GdIr4C4 (P42/n)

The starting structure is that of CeOs4B4 (P42/n), with Ce replaced by Gd, B replaced by C, and Os replaced by Ir.

VASP relaxed the atoms and the lattice in PBE+U, with PBE PAW potentials (C, Gd, Ir), a 520 eV cutoff, Gaussian smearing of 0.1 eV, U = 6 eV on Gd f and 4×4×6 k-points along the computed cell's own vectors. The spins are collinear and spin–orbit coupling is left out, so no moment has an orbital part. An atom's moment is the part within a sphere round it, so the atoms' moments needn't add up to the cell's. In a test, a search of spin orders like the one below ended with antiparallel spins for three in four known antiferromagnets, and with parallel ones for seven in eight ferromagnets.

Computing times, on virtual CPUs of a shared server
Method | k-points | Work | Runs | Total CPU time
PBE+U (VASP) | 4×4×6 | 1 cell of 18 atoms, relaxed | 4 | 2.6 h
A total includes any relaxation, mostly from another method's geometry, and further runs for band edges, spin states, other properties or references, whose cells and meshes can differ.

A machine-learned potential finds that the relaxed structure, once disturbed, distorts and gains about 24 meV per atom or more. The PBE+U formation energy is against the pure elements, each relaxed by the same method, and has no fitted corrections. In a test on known compounds, such values lay typically 0.05 eV per atom from measured enthalpies, and over 0.18 in one case of ten.

The crystal is tetragonal (P42/n). Its 18-atom cell in extended XYZ format, in Å:
18
Lattice="7.4459 0 0 0 7.4459 0 0 0 4.1711" pbc="T T T"
C 5.148 5.593 0.46
C 2.298 1.852 0.46
C 1.871 6.021 2.546
C 5.575 1.425 2.546
C 6.021 5.575 1.625
C 1.425 1.871 1.625
C 1.852 5.148 3.711
C 5.593 2.298 3.711
Gd 0 0 0
Gd 3.723 3.723 2.086
Ir 1.3 3.151 3.296
Ir 6.146 4.295 3.296
Ir 6.874 2.423 1.211
Ir 0.572 5.023 1.211
Ir 2.423 0.572 2.96
Ir 5.023 6.874 2.96
Ir 4.295 1.3 0.875
Ir 3.151 6.146 0.875

Spin moments in μB, in the same order of atoms:
PBE+U: 0.00 0.00 0.00 0.00 0.00 0.00 0.00 0.00 6.88 6.88 −0.02 −0.02 −0.02 −0.02 −0.02 −0.02 −0.02 −0.02

Net spin moment of the 18-atom cell: PBE+U gives 14.05 μB
Formation energy: PBE+U gives 0.324 eV/atom
Volume: PBE+U gives 12.85 Å³ per atom

In PBE+U the state given has parallel spins, and no gap or one of under 0.1 eV. Its spins started with sizes of 7 μB on Gd. The crystal was first relaxed from a start with parallel spins, and one other pattern of signs was then tried at that geometry. The first state is the one given. The other had antiparallel spins that cancel, and lay within 1 meV per atom of Gd of it, above or below. So small a difference leaves the true order open. The relaxation kept the symmetry of the atoms and their starting spins. Any distortions of under 0.02 Å were then averaged out.

As the formation energy is positive, the crystal is unstable against its elements in this method.